Relaxed structures: Mg2Ir5ZnB2

In Mg2Ir5ZnB2, one Ir atom in 20 (14-fold site) was replaced by Cu, Pd or Pt. All runs used one cell of 40 atoms, in which the atoms and the lattice relaxed.

Cu substituting for Ir (14-fold site) in Mg2Ir5ZnB2 (P4/mbm), 1 in 20, relaxed in r2SCAN:
40
Lattice="0 0 5.8408 9.3648 -0.0083 0 -0.0083 9.3917 0" pbc="T T T"
Zn 0.015 0.016 0.021
Zn 4.666 4.688 0.016
Ir 7.371 0.711 1.46
Cu 0.575 2.007 1.46
Ir 5.28 2.652 1.46
Ir 2.638 3.879 1.46
Ir 9.36 4.618 1.46
Ir 6.689 5.408 1.46
Ir 4.071 6.727 1.46
Ir 8.762 7.339 1.46
Ir 2.01 8.691 1.46
Ir 4.687 9.38 1.46
Zn 0.015 0.016 2.9
B 5.878 1.197 2.927
Mg 2.999 1.588 2.936
Mg 7.609 3.104 2.931
Zn 4.666 4.688 2.904
B 8.17 5.901 2.928
Mg 1.692 6.305 2.925
Mg 6.395 7.782 2.924
B 3.493 8.196 2.927
B 1.18 3.526 2.951
Ir 7.38 0.718 4.381
Ir 0.625 2.046 4.381
Ir 5.284 2.665 4.381
Ir 2.681 3.972 4.381
Ir 9.342 4.681 4.381
Ir 6.672 5.407 4.381
Ir 4.061 6.716 4.381
Ir 8.75 7.363 4.381
Ir 2.004 8.701 4.381
Ir 4.694 9.381 4.381
B 5.878 1.197 5.835
Mg 2.999 1.588 5.825
Mg 7.609 3.104 5.83
B 1.18 3.526 5.81
B 8.17 5.901 5.833
Mg 1.692 6.305 5.836
Mg 6.395 7.782 5.837
B 3.493 8.196 5.834

Cu substituting for Ir (14-fold site) in Mg2Ir5ZnB2 (P4/mbm), 1 in 20, relaxed in PBEsol:
40
Lattice="0 0 5.8162 9.3473 -0.0065 0 -0.0065 9.3676 0" pbc="T T T"
Zn 0.015 0.023 0.023
Zn 4.661 4.678 0.015
Ir 7.35 0.69 1.454
Cu 0.581 2.004 1.454
Ir 5.271 2.648 1.454
Ir 2.642 3.89 1.454
Ir -0.003 4.62 1.454
Ir 6.681 5.383 1.454
Ir 4.067 6.708 1.454
Ir 8.745 7.33 1.454
Ir 2.003 8.672 1.454
Ir 4.674 9.359 1.454
Zn 0.015 0.023 2.885
B 5.865 1.194 2.915
Mg 2.994 1.594 2.922
Mg 7.61 3.082 2.918
B 1.179 3.516 2.933
Zn 4.661 4.678 2.893
B 8.158 5.889 2.916
Mg 1.685 6.294 2.912
Mg 6.373 7.752 2.911
B 3.487 8.175 2.915
Ir 7.365 0.701 4.362
Ir 0.626 2.04 4.362
Ir 5.277 2.663 4.362
Ir 2.677 3.974 4.362
Ir 9.327 4.672 4.362
Ir 6.662 5.383 4.362
Ir 4.056 6.698 4.362
Ir 8.733 7.353 4.362
Ir 1.997 8.688 4.362
Ir 4.683 9.36 4.362
B 5.865 1.194 5.809
Mg 2.994 1.594 5.802
Mg 7.61 3.082 5.806
B 1.179 3.516 5.791
B 8.158 5.889 5.808
Mg 1.685 6.294 5.812
Mg 6.373 7.752 5.813
B 3.487 8.175 5.809

Pd substituting for Ir (14-fold site) in Mg2Ir5ZnB2 (P4/mbm), 1 in 20, relaxed in r2SCAN:
40
Lattice="0 0 5.8378 9.3972 0.007 0 0.007 9.4005 0" pbc="T T T"
Zn 4.71 4.705 0.011
Ir 7.365 0.656 1.459
Pd 0.637 1.989 1.459
Ir 5.335 2.666 1.459
Ir 2.676 3.987 1.459
Ir 0.008 4.673 1.459
Ir 6.729 5.388 1.459
Ir 4.058 6.729 1.459
Ir 8.762 7.377 1.459
Ir 2.02 8.707 1.459
Ir 4.703 9.394 1.459
B 5.892 1.199 2.923
Mg 3.041 1.639 2.931
Mg 7.688 3.071 2.927
Zn 4.71 4.705 2.908
B 8.205 5.909 2.92
Mg 1.679 6.348 2.924
Mg 6.378 7.755 2.921
B 3.512 8.211 2.922
Zn 0.006 9.398 2.928
B 1.218 3.565 2.952
Ir 7.38 0.686 4.378
Ir 0.666 2.048 4.378
Ir 5.338 2.679 4.378
Ir 2.706 4.031 4.378
Ir 9.39 4.708 4.378
Ir 6.719 5.384 4.378
Ir 4.058 6.727 4.378
Ir 8.747 7.382 4.378
Ir 2.031 8.733 4.378
Ir 4.714 9.398 4.378
B 5.892 1.199 5.834
Mg 3.041 1.639 5.826
Mg 7.688 3.071 5.829
B 1.218 3.565 5.805
B 8.205 5.909 5.837
Mg 1.679 6.348 5.833
Mg 6.378 7.755 5.835
B 3.512 8.211 5.835
Zn 0.006 9.398 5.829

Pd substituting for Ir (14-fold site) in Mg2Ir5ZnB2 (P4/mbm), 1 in 20, relaxed in PBEsol:
40
Lattice="0 0 5.8142 9.3747 0.0072 0 0.0072 9.3759 0" pbc="T T T"
Zn 4.699 4.693 0.01
Ir 7.348 0.645 1.454
Pd 0.637 1.989 1.454
Ir 5.32 2.662 1.454
Ir 2.674 3.988 1.454
Ir 0.008 4.664 1.454
Ir 6.712 5.366 1.454
Ir 4.05 6.709 1.454
Ir 8.743 7.362 1.454
Ir 2.013 8.69 1.454
Ir 4.691 9.37 1.454
Zn 0 0.001 2.913
B 5.877 1.196 2.911
Mg 3.033 1.638 2.917
Mg 7.678 3.056 2.914
B 1.212 3.552 2.936
Zn 4.699 4.693 2.898
B 8.186 5.894 2.908
Mg 1.674 6.334 2.912
Mg 6.359 7.73 2.909
B 3.503 8.19 2.91
Ir 7.364 0.675 4.361
Ir 0.66 2.039 4.361
Ir 5.325 2.675 4.361
Ir 2.699 4.026 4.361
Ir 9.368 4.696 4.361
Ir 6.703 5.362 4.361
Ir 4.05 6.707 4.361
Ir 8.729 7.368 4.361
Ir 2.023 8.719 4.361
Ir 4.701 9.375 4.361
Zn 0 0.001 5.809
B 5.877 1.196 5.81
Mg 3.033 1.638 5.804
Mg 7.678 3.056 5.807
B 1.212 3.552 5.785
B 8.186 5.894 5.813
Mg 1.674 6.334 5.809
Mg 6.359 7.73 5.812
B 3.503 8.19 5.812

Pt substituting for Ir (14-fold site) in Mg2Ir5ZnB2 (P4/mbm), 1 in 20, relaxed in r2SCAN:
40
Lattice="0 0 5.8337 9.411 0.0062 0 0.0062 9.3943 0" pbc="T T T"
Zn 4.716 4.703 0.006
B 8.211 5.9 0
Ir 7.379 0.65 1.458
Pt 0.662 1.996 1.458
Ir 5.362 2.672 1.458
Ir 2.684 4.02 1.458
Ir 0.004 4.68 1.458
Ir 6.738 5.364 1.458
Ir 4.039 6.72 1.458
Ir 8.756 7.373 1.458
Ir 2.029 8.728 1.458
Ir 4.715 9.388 1.458
B 5.901 1.197 2.919
Mg 3.065 1.656 2.926
Mg 7.72 3.05 2.925
B 1.217 3.558 2.943
Zn 4.716 4.703 2.911
B 8.211 5.9 2.917
Mg 1.664 6.362 2.92
Mg 6.37 7.732 2.918
B 3.517 8.207 2.918
Zn 9.415 9.391 2.926
Ir 7.384 0.665 4.375
Ir 0.678 2.032 4.375
Ir 5.363 2.678 4.375
Ir 2.702 4.04 4.375
Ir 9.407 4.702 4.375
Ir 6.733 5.362 4.375
Ir 4.045 6.719 4.375
Ir 8.745 7.378 4.375
Ir 2.036 8.738 4.375
Ir 4.719 9.391 4.375
B 5.901 1.197 5.832
Mg 3.065 1.656 5.824
Mg 7.72 3.05 5.826
B 1.217 3.558 5.807
Mg 1.664 6.362 5.831
Mg 6.37 7.732 5.833
B 3.517 8.207 5.832
Zn 9.415 9.391 5.824

Pt substituting for Ir (14-fold site) in Mg2Ir5ZnB2 (P4/mbm), 1 in 20, relaxed in PBEsol:
40
Lattice="0 0 5.8109 9.3873 0.0064 0 0.0064 9.3722 0" pbc="T T T"
Zn 4.704 4.692 0.006
B 8.192 5.886 -0.001
Ir 7.362 0.643 1.453
Pt 0.656 1.993 1.453
Ir 5.342 2.667 1.453
Ir 2.68 4.017 1.453
Ir 0.004 4.671 1.453
Ir 6.719 5.347 1.453
Ir 4.034 6.703 1.453
Ir 8.74 7.358 1.453
Ir 2.022 8.711 1.453
Ir 4.703 9.367 1.453
B 5.886 1.194 2.907
Mg 3.054 1.652 2.914
Mg 7.703 3.041 2.912
B 1.212 3.546 2.93
Zn 4.704 4.692 2.9
B 8.192 5.886 2.906
Mg 1.662 6.346 2.909
Mg 6.355 7.714 2.906
B 3.508 8.188 2.907
Zn 9.391 9.371 2.914
Ir 7.367 0.659 4.358
Ir 0.67 2.025 4.358
Ir 5.344 2.674 4.358
Ir 2.696 4.034 4.358
Ir 9.383 4.692 4.358
Ir 6.714 5.345 4.358
Ir 4.042 6.703 4.358
Ir 8.728 7.363 4.358
Ir 2.029 8.724 4.358
Ir 4.706 9.37 4.358
B 5.886 1.194 5.809
Mg 3.054 1.652 5.802
Mg 7.703 3.041 5.804
B 1.212 3.546 5.787
Mg 1.662 6.346 5.807
Mg 6.355 7.714 5.81
B 3.508 8.188 5.809
Zn 9.391 9.371 5.803
